Relaxed structures from a DFT study of Ge on Li's site in LiNbO3 (R3c)

They can include metastable forms and reference structures, such as a clean host or a free molecule. Learned potentials proposed many of the starting structures, and made any amorphous part.

A periodic cell (GeLi15Nb16O48, charge +1), relaxed in HSE06:
80
Lattice="-5.1376 -8.8986 0 -10.2753 0 0 -5.1376 -2.9662 -9.2559" pbc="T T T"
Nb -17.882 -10.363 -8.548
Nb -12.902 -10.298 -8.549
Nb -15.446 -6.021 -8.548
Nb -10.273 -5.93 -8.518
O -14.501 -10.58 -7.651
O -9.32 -10.632 -7.737
O -9.272 -7.251 -7.654
O -11.919 -6.148 -7.656
O -14.818 -4.405 -7.738
O -9.635 -4.404 -7.653
O -6.68 -2.759 -7.746
O -17.318 -8.847 -7.645
O -12.214 -8.845 -7.635
O -14.417 -7.269 -7.644
O -6.783 -6.159 -7.64
O -11.827 -2.794 -7.637
Li -10.259 -8.907 -6.99
Li -12.85 -4.456 -6.989
Li -7.703 -4.437 -6.993
Li -15.41 -8.899 -6.888
Nb -12.845 -7.408 -6.205
Nb -7.707 -7.414 -6.207
Nb -10.272 -2.963 -6.209
Nb -5.135 -2.964 -6.215
O -10.903 -10.333 -5.387
O -8.708 -8.744 -5.361
O -13.498 -5.883 -5.359
O -6.148 -4.272 -5.384
O -13.777 -3.185 -5.376
O -8.625 -3.164 -5.354
O -16.037 -10.347 -5.328
O -13.846 -8.715 -5.327
O -16.36 -7.63 -5.318
O -11.206 -7.616 -5.326
O -8.35 -5.889 -5.335
O -11.275 -4.284 -5.336
Li -17.971 -10.385 -4.659
Li -12.835 -10.368 -4.66
Li -10.273 -5.926 -4.659
Li -5.147 -5.929 -4.656
Nb -15.408 -8.895 -3.88
Nb -10.27 -8.876 -3.934
Nb -12.825 -4.457 -3.932
Nb -7.722 -4.452 -3.934
O -11.889 -9.128 -3.071
O -6.702 -5.733 -3.066
O -4.216 -4.652 -3.052
O -12.229 -2.937 -3.065
O -7.053 -2.92 -3.052
O -4.14 -1.328 -3.051
O -6.763 -9.125 -3
O -14.789 -7.379 -2.994
O -9.623 -7.378 -3.029
O -11.852 -5.77 -3.03
O -9.347 -4.649 -3.035
O -9.27 -1.299 -2.995
Li -12.847 -7.448 -2.325
Li -7.669 -7.405 -2.331
Li -5.137 -2.966 -2.341
Li -10.297 -2.941 -2.33
Nb -10.274 -5.93 -1.629
Nb -5.114 -5.838 -1.634
Nb -7.638 -1.545 -1.633
Nb -2.662 -1.505 -1.634
O -8.326 -8.875 -0.717
O -13.279 -8.843 -0.748
O -11.242 -7.234 -0.706
O -6.25 -7.084 -0.746
O -13.804 -6.151 -0.706
O -8.663 -6.112 -0.699
O -10.919 -4.442 -0.702
O -5.782 -4.365 -0.725
O -8.702 -2.767 -0.712
O -3.604 -2.824 -0.725
O -11.295 -1.867 -0.739
O -6.028 -1.714 -0.722
Ge -15.418 -8.9 -0.103
Li -7.684 -4.415 -0.004
Li -2.602 -4.441 0.001
Li -5.12 -0.029 -0.004

A periodic cell (GeLi15Nb16O48, charge +2, net moment 1 μB), relaxed in HSE06:
80
Lattice="-5.1376 -8.8986 0 -10.2753 0 0 -5.1376 -2.9662 -9.2559" pbc="T T T"
Li -7.749 -7.385 -9.248
Ge -5.124 -2.961 -9.088
Nb -17.822 -10.366 -8.591
Nb -12.926 -10.281 -8.572
Nb -15.468 -6.08 -8.619
Nb -10.273 -5.925 -8.524
O -9.415 -10.677 -7.806
O -14.835 -4.299 -7.796
O -6.622 -2.794 -7.81
O -12.209 -8.848 -7.663
O -9.272 -7.238 -7.665
O -11.915 -6.155 -7.667
O -9.645 -4.402 -7.658
O -14.459 -10.591 -7.639
O -17.366 -8.882 -7.615
O -14.413 -7.218 -7.645
O -6.799 -6.142 -7.638
O -11.833 -2.817 -7.637
Li -10.248 -8.922 -7.019
Li -12.874 -4.456 -7.044
Li -7.691 -4.439 -7.039
Li -15.413 -8.889 -6.856
Nb -12.838 -7.381 -6.202
Nb -7.714 -7.398 -6.222
Nb -10.27 -2.988 -6.197
Nb -5.118 -2.974 -6.164
O -10.941 -10.357 -5.36
O -16.03 -10.349 -5.358
O -13.859 -8.704 -5.367
O -8.749 -8.717 -5.356
O -13.473 -5.859 -5.351
O -8.617 -3.186 -5.355
O -16.362 -7.64 -5.348
O -11.22 -7.618 -5.309
O -8.348 -5.89 -5.316
O -11.265 -4.288 -5.303
O -6.113 -4.299 -5.345
O -13.759 -3.148 -5.323
Li -12.88 -10.366 -4.675
Li -17.955 -10.314 -4.683
Li -15.385 -5.969 -4.66
Li -10.266 -5.943 -4.683
Nb -15.406 -8.891 -3.918
Nb -10.287 -8.893 -3.932
Nb -7.696 -4.486 -3.934
Nb -12.801 -4.419 -3.901
O -6.783 -9.116 -3.068
O -14.767 -7.364 -3.059
O -9.273 -1.317 -3.066
O -11.924 -9.112 -3.013
O -9.651 -7.429 -3.001
O -11.823 -5.752 -3.014
O -6.711 -5.765 -3.001
O -9.324 -4.655 -3.043
O -4.183 -4.676 -3.011
O -12.176 -2.935 -2.985
O -7.084 -2.922 -2.996
O -4.121 -1.318 -3.023
Li -12.836 -7.416 -2.374
Li -7.696 -7.438 -2.404
Li -10.237 -2.945 -2.397
Li -5.133 -2.969 -2.32
Nb -10.232 -5.915 -1.71
Nb -7.691 -1.557 -1.668
Nb -5.064 -5.895 -1.636
Nb -2.635 -1.43 -1.643
O -13.725 -8.91 -0.681
O -8.359 -8.835 -0.745
O -5.965 -7.427 -0.686
O -11.367 -7.295 -0.696
O -8.58 -6.16 -0.736
O -13.775 -6.132 -0.715
O -5.754 -4.436 -0.716
O -10.955 -4.329 -0.678
O -8.729 -2.785 -0.737
O -3.553 -2.752 -0.71
O -6.107 -1.696 -0.703
O -11.147 -1.435 -0.673
Li -7.664 -4.401 -0.024
Li -5.15 -0.035 -0.034

A periodic cell (GeLi15Nb16O48, charge +3), relaxed in DD-RSH-CAM:
80
Lattice="-5.1376 -8.8986 0 -10.2753 0 0 -5.1376 -2.9662 -9.2559" pbc="T T T"
Ge -5.136 -2.964 -9.098
Nb -17.864 -10.35 -8.577
Nb -12.922 -10.293 -8.574
Nb -15.444 -6.042 -8.572
Nb -10.273 -5.929 -8.525
O -9.388 -10.702 -7.815
O -14.842 -4.316 -7.816
O -6.587 -2.782 -7.813
O -12.233 -8.856 -7.672
O -9.251 -7.213 -7.663
O -11.898 -6.182 -7.667
O -6.766 -6.168 -7.679
O -9.675 -4.404 -7.662
O -11.824 -2.771 -7.674
O -14.429 -10.617 -7.634
O -17.387 -8.89 -7.63
O -14.42 -7.191 -7.631
Li -10.268 -8.895 -7.021
Li -12.837 -4.452 -7.023
Li -7.711 -4.449 -7.023
Li -15.41 -8.898 -6.845
Nb -12.828 -7.387 -6.194
Nb -7.735 -7.411 -6.194
Nb -10.263 -2.988 -6.194
Nb -5.138 -2.964 -6.143
O -16.009 -10.351 -5.365
O -13.859 -8.688 -5.367
O -16.375 -7.654 -5.359
O -10.913 -10.349 -5.339
O -8.745 -8.707 -5.349
O -11.221 -7.638 -5.304
O -13.445 -5.871 -5.345
O -8.324 -5.892 -5.311
O -11.285 -4.263 -5.312
O -6.129 -4.276 -5.334
O -13.783 -3.168 -5.331
O -8.642 -3.217 -5.338
Li -12.897 -10.377 -4.672
Li -17.951 -10.329 -4.672
Li -15.381 -5.979 -4.671
Li -10.273 -5.928 -4.689
Nb -15.409 -8.895 -3.926
Nb -10.31 -8.876 -3.901
Nb -7.699 -4.488 -3.902
Nb -12.806 -4.421 -3.903
O -6.768 -9.131 -3.07
O -14.794 -7.372 -3.066
O -9.261 -1.298 -3.066
O -11.903 -9.116 -2.994
O -9.682 -7.372 -3.001
O -6.708 -5.752 -2.986
O -11.817 -5.722 -3.001
O -9.322 -4.705 -3.002
O -4.173 -4.696 -3.008
O -12.211 -2.931 -2.991
O -7.111 -2.936 -3.007
O -4.123 -1.269 -3.007
Li -12.87 -7.411 -2.405
Li -7.691 -7.445 -2.404
Li -10.253 -2.941 -2.407
Li -5.133 -2.963 -2.327
Nb -10.276 -5.925 -1.655
Nb -5.052 -5.901 -1.647
Nb -7.727 -1.566 -1.647
Nb -2.632 -1.419 -1.646
O -13.735 -8.93 -0.679
O -8.332 -8.827 -0.746
O -5.949 -7.429 -0.678
O -11.313 -7.239 -0.731
O -13.759 -6.165 -0.736
O -8.629 -6.174 -0.722
O -5.719 -4.456 -0.712
O -10.888 -4.38 -0.728
O -8.739 -2.799 -0.745
O -3.56 -2.721 -0.715
O -6.142 -1.715 -0.706
O -11.143 -1.435 -0.676
Li -7.645 -4.41 -0.026
Li -2.628 -4.411 -0.023
Li -5.136 -0.064 -0.026

A periodic cell (GeLi15Nb16O48, charge +1), relaxed in DD-RSH-CAM:
80
Lattice="-5.1376 -8.8986 0 -10.2753 0 0 -5.1376 -2.9662 -9.2559" pbc="T T T"
Li -7.761 -7.407 -9.253
Li -10.25 -3.014 -9.254
Ge -5.149 -2.964 -9.235
Nb -17.862 -10.365 -8.568
Nb -12.914 -10.278 -8.571
Nb -15.457 -6.036 -8.567
Nb -10.273 -5.929 -8.524
O -9.32 -10.685 -7.771
O -14.863 -4.382 -7.77
O -6.633 -2.734 -7.785
O -9.261 -7.23 -7.655
O -11.906 -6.166 -7.658
O -9.656 -4.406 -7.655
O -14.477 -10.602 -7.648
O -17.349 -8.859 -7.644
O -12.246 -8.842 -7.636
O -14.41 -7.238 -7.641
O -6.769 -6.188 -7.638
O -11.809 -2.77 -7.638
Li -10.259 -8.899 -6.984
Li -12.843 -4.458 -6.986
Li -7.709 -4.442 -6.986
Li -15.41 -8.899 -6.867
Nb -12.842 -7.405 -6.206
Nb -7.713 -7.413 -6.207
Nb -10.27 -2.968 -6.208
Nb -5.134 -2.963 -6.207
O -10.887 -10.337 -5.392
O -8.726 -8.728 -5.362
O -13.472 -5.878 -5.359
O -6.155 -4.257 -5.388
O -13.786 -3.201 -5.38
O -8.632 -3.189 -5.354
O -16.008 -10.352 -5.33
O -13.858 -8.688 -5.33
O -16.378 -7.656 -5.32
O -11.219 -7.635 -5.331
O -8.328 -5.893 -5.34
O -11.283 -4.264 -5.339
Li -10.272 -5.928 -4.674
Li -17.962 -10.385 -4.643
Li -12.839 -10.36 -4.644
Li -5.151 -5.936 -4.642
Nb -15.409 -8.895 -3.874
Nb -10.265 -8.88 -3.935
Nb -12.831 -4.457 -3.933
Nb -7.717 -4.446 -3.934
O -11.877 -9.152 -3.08
O -6.688 -5.713 -3.072
O -4.201 -4.668 -3.053
O -12.255 -2.935 -3.072
O -7.07 -2.928 -3.052
O -4.135 -1.308 -3.051
O -6.754 -9.148 -3.009
O -14.812 -7.376 -3.005
O -9.65 -7.38 -3.03
O -11.839 -5.746 -3.03
O -9.33 -4.673 -3.033
O -9.254 -1.28 -3.005
Li -12.863 -7.464 -2.319
Li -7.649 -7.413 -2.322
Li -5.136 -2.966 -2.319
Li -10.3 -2.915 -2.317
Nb -10.276 -5.926 -1.659
Nb -5.12 -5.85 -1.628
Nb -7.646 -1.531 -1.629
Nb -2.648 -1.504 -1.628
O -13.223 -8.843 -0.751
O -8.3 -8.874 -0.719
O -11.254 -7.198 -0.704
O -6.275 -7.04 -0.745
O -13.82 -6.175 -0.707
O -8.687 -6.138 -0.697
O -10.885 -4.445 -0.703
O -5.751 -4.366 -0.726
O -3.62 -2.798 -0.726
O -8.717 -2.741 -0.713
O -11.326 -1.908 -0.734
O -6.045 -1.742 -0.719
Li -7.672 -4.393 -0.001

A periodic cell (GeLi15Nb16O48, charge +2, net moment 1 μB), relaxed in DD-RSH-CAM:
80
Lattice="-5.1376 -8.8986 0 -10.2753 0 0 -5.1376 -2.9662 -9.2559" pbc="T T T"
Ge -5.126 -2.961 -9.076
Nb -17.825 -10.36 -8.59
Nb -12.927 -10.287 -8.576
Nb -15.479 -6.07 -8.604
Nb -10.273 -5.926 -8.528
O -9.411 -10.699 -7.815
O -14.851 -4.293 -7.807
O -6.611 -2.782 -7.82
O -12.232 -8.857 -7.667
O -9.261 -7.215 -7.667
O -11.899 -6.172 -7.667
O -9.669 -4.408 -7.659
O -14.443 -10.609 -7.641
O -17.382 -8.881 -7.621
O -14.413 -7.191 -7.643
O -6.785 -6.15 -7.632
O -11.833 -2.792 -7.633
Li -10.25 -8.922 -7.029
Li -12.866 -4.454 -7.05
Li -7.695 -4.443 -7.04
Li -15.411 -8.889 -6.849
Nb -12.836 -7.383 -6.206
Nb -7.722 -7.404 -6.212
Nb -10.27 -2.987 -6.2
Nb -5.119 -2.976 -6.162
O -16.009 -10.351 -5.357
O -10.914 -10.36 -5.362
O -13.866 -8.684 -5.367
O -8.753 -8.707 -5.359
O -8.632 -3.201 -5.355
O -16.377 -7.655 -5.348
O -11.232 -7.636 -5.309
O -13.449 -5.87 -5.346
O -8.325 -5.896 -5.31
O -11.27 -4.266 -5.298
O -6.12 -4.278 -5.344
O -13.774 -3.168 -5.321
Li -12.879 -10.367 -4.681
Li -17.954 -10.316 -4.685
Li -15.382 -5.97 -4.661
Li -10.264 -5.94 -4.691
Nb -15.404 -8.892 -3.92
Nb -10.296 -8.89 -3.923
Nb -7.697 -4.476 -3.923
Nb -12.799 -4.421 -3.9
O -6.769 -9.127 -3.068
O -14.785 -7.371 -3.057
O -9.268 -1.302 -3.064
O -11.91 -9.131 -3.011
O -9.658 -7.43 -3.018
O -11.812 -5.734 -3.01
O -6.705 -5.743 -2.998
O -9.308 -4.655 -3.045
O -4.166 -4.696 -3.006
O -12.198 -2.937 -2.985
O -7.097 -2.919 -3.001
O -4.113 -1.295 -3.019
Li -12.829 -7.417 -2.381
Li -7.697 -7.434 -2.417
Li -10.241 -2.948 -2.406
Li -5.13 -2.968 -2.325
Nb -10.231 -5.921 -1.706
Nb -7.715 -1.561 -1.654
Nb -5.058 -5.906 -1.634
Nb -2.629 -1.418 -1.643
O -13.74 -8.923 -0.674
O -8.346 -8.836 -0.748
O -5.95 -7.436 -0.679
O -11.384 -7.301 -0.693
O -8.593 -6.176 -0.728
O -13.781 -6.143 -0.715
O -5.729 -4.446 -0.717
O -10.939 -4.309 -0.665
O -8.734 -2.783 -0.74
O -3.557 -2.723 -0.712
O -6.135 -1.708 -0.704
O -11.145 -1.419 -0.666
Li -7.657 -4.406 -0.025
Li -2.606 -4.409 -0.002
Li -5.159 -0.041 -0.042

A periodic cell (GeLi15Nb16O48, charge +3), relaxed in r2SCAN:
80
Lattice="-5.1376 -8.8986 0 -10.2753 0 0 -5.1376 -2.9662 -9.2559" pbc="T T T"
Li -12.792 -7.372 -9.247
Li -7.765 -7.388 -9.244
Li -10.265 -3.025 -9.247
Ge -5.135 -2.964 -9.097
Nb -17.85 -10.35 -8.581
Nb -12.927 -10.282 -8.578
Nb -15.451 -6.053 -8.575
Nb -10.273 -5.928 -8.528
O -9.42 -10.66 -7.807
O -14.787 -4.308 -7.808
O -6.609 -2.833 -7.804
O -12.161 -8.828 -7.673
O -9.269 -7.294 -7.672
O -11.961 -6.126 -7.677
O -6.826 -6.12 -7.68
O -9.596 -4.379 -7.671
O -11.836 -2.847 -7.675
O -14.502 -10.554 -7.641
O -17.296 -8.857 -7.638
O -14.438 -7.286 -7.637
Li -10.265 -8.907 -6.991
Li -12.849 -4.45 -6.993
Li -7.704 -4.44 -6.992
Li -15.411 -8.899 -6.807
Nb -12.828 -7.387 -6.204
Nb -7.735 -7.412 -6.204
Nb -10.263 -2.987 -6.205
Nb -5.138 -2.963 -6.142
O -16.078 -10.33 -5.366
O -10.99 -10.325 -5.351
O -13.841 -8.757 -5.367
O -8.728 -8.79 -5.366
O -16.323 -7.605 -5.359
O -13.525 -5.844 -5.362
O -8.579 -3.16 -5.355
O -11.162 -7.586 -5.321
O -8.397 -5.867 -5.329
O -6.11 -4.355 -5.345
O -11.268 -4.34 -5.33
O -13.724 -3.114 -5.344
Li -10.273 -5.929 -4.653
Li -12.896 -10.376 -4.637
Li -17.951 -10.331 -4.637
Li -15.383 -5.979 -4.635
Nb -15.409 -8.895 -3.922
Nb -10.306 -8.878 -3.919
Nb -7.699 -4.485 -3.921
Nb -12.808 -4.421 -3.922
O -6.822 -9.087 -3.069
O -14.729 -7.346 -3.064
O -9.272 -1.367 -3.065
O -11.955 -9.066 -3.005
O -9.599 -7.354 -3.017
O -11.844 -5.802 -3.016
O -6.726 -5.821 -2.995
O -9.379 -4.642 -3.019
O -4.229 -4.636 -3.026
O -12.142 -2.91 -3
O -7.029 -2.916 -3.026
O -4.147 -1.349 -3.024
Li -12.868 -7.407 -2.37
Li -7.696 -7.445 -2.368
Li -10.251 -2.945 -2.37
Li -5.133 -2.964 -2.295
Nb -10.276 -5.925 -1.668
Nb -5.071 -5.889 -1.651
Nb -7.707 -1.558 -1.651
Nb -2.633 -1.44 -1.649
O -13.738 -8.896 -0.696
O -8.385 -8.813 -0.74
O -5.975 -7.449 -0.694
O -11.283 -7.317 -0.746
O -13.721 -6.126 -0.729
O -8.577 -6.11 -0.736
O -10.97 -4.365 -0.742
O -5.798 -4.416 -0.72
O -8.724 -2.852 -0.739
O -3.555 -2.81 -0.723
O -6.068 -1.668 -0.714
O -11.112 -1.448 -0.692
